Relaxed structures: Na2MoO4

In Na2MoO4, one Mo atom in 4 was replaced by Nb, Ta or W. All runs used one cell of 28 atoms, in which the atoms and the lattice relaxed.

Nb substituting for Mo in Na2MoO4 (Fd-3m), 1 in 4, spin-polarized, relaxed in r2SCAN:
{"group": "P-4m2", "cell": {"a": 6.429, "c": 9.113}, "sites": [["Mo", "1b", 0.5, 0.5, 0], ["Mo", "2g", 0, 0.5, 0.7508], ["Na", "4j", 0, 0.2516, 0.1251], ["Na", "4k", 0.2494, 0.5, 0.3737], ["Nb", "1d", 0, 0, 0.5], ["O", "4j", 0, 0.2354, 0.3825], ["O", "4j", 0, 0.2751, 0.863], ["O", "4k", 0.2254, 0.5, 0.6381], ["O", "4k", 0.2747, 0.5, 0.1122]]}

Nb substituting for Mo in Na2MoO4 (Fd-3m), 1 in 4, spin-polarized, relaxed in PBEsol:
{"group": "P-4m2", "cell": {"a": 6.44, "c": 9.136}, "sites": [["Mo", "1b", 0.5, 0.5, 0], ["Mo", "2g", 0, 0.5, 0.7509], ["Na", "4j", 0, 0.2515, 0.1256], ["Na", "4k", 0.2487, 0.5, 0.3739], ["Nb", "1d", 0, 0, 0.5], ["O", "4j", 0, 0.2344, 0.3824], ["O", "4j", 0, 0.2754, 0.8631], ["O", "4k", 0.2252, 0.5, 0.6385], ["O", "4k", 0.275, 0.5, 0.112]]}

Ta substituting for Mo in Na2MoO4 (Fd-3m), 1 in 4, spin-polarized, relaxed in r2SCAN:
{"group": "P-4m2", "cell": {"a": 6.436, "c": 9.108}, "sites": [["Mo", "1b", 0.5, 0.5, 0], ["Mo", "2g", 0, 0.5, 0.751], ["Na", "4j", 0, 0.2516, 0.125], ["Na", "4k", 0.2495, 0.5, 0.3736], ["O", "4j", 0, 0.2358, 0.3828], ["O", "4j", 0, 0.2749, 0.863], ["O", "4k", 0.2251, 0.5, 0.6382], ["O", "4k", 0.2748, 0.5, 0.1122], ["Ta", "1d", 0, 0, 0.5]]}

Ta substituting for Mo in Na2MoO4 (Fd-3m), 1 in 4, spin-polarized, relaxed in PBEsol:
{"group": "P-4m2", "cell": {"a": 6.444, "c": 9.139}, "sites": [["Mo", "1b", 0.5, 0.5, 0], ["Mo", "2g", 0, 0.5, 0.751], ["Na", "4j", 0, 0.2516, 0.1253], ["Na", "4k", 0.2489, 0.5, 0.3736], ["O", "4j", 0, 0.2347, 0.382], ["O", "4j", 0, 0.2752, 0.8631], ["O", "4k", 0.2249, 0.5, 0.6387], ["O", "4k", 0.275, 0.5, 0.1118], ["Ta", "1d", 0, 0, 0.5]]}

W substituting for Mo in Na2MoO4 (Fd-3m), 1 in 4, relaxed in r2SCAN:
{"group": "P-4m2", "cell": {"a": 6.415, "c": 9.073}, "sites": [["Mo", "1b", 0.5, 0.5, 0], ["Mo", "2g", 0, 0.5, 0.7503], ["Na", "4j", 0, 0.2503, 0.125], ["Na", "4k", 0.2497, 0.5, 0.3747], ["O", "4j", 0, 0.227, 0.3864], ["O", "4j", 0, 0.2741, 0.863], ["O", "4k", 0.2256, 0.5, 0.6373], ["O", "4k", 0.2743, 0.5, 0.1128], ["W", "1d", 0, 0, 0.5]]}

W substituting for Mo in Na2MoO4 (Fd-3m), 1 in 4, relaxed in PBEsol:
{"group": "P-4m2", "cell": {"a": 6.429, "c": 9.092}, "sites": [["Mo", "1b", 0.5, 0.5, 0], ["Mo", "2g", 0, 0.5, 0.7503], ["Na", "4j", 0, 0.2503, 0.125], ["Na", "4k", 0.2498, 0.5, 0.3747], ["O", "4j", 0, 0.2269, 0.3865], ["O", "4j", 0, 0.2745, 0.8628], ["O", "4k", 0.2252, 0.5, 0.6374], ["O", "4k", 0.2746, 0.5, 0.1126], ["W", "1d", 0, 0, 0.5]]}
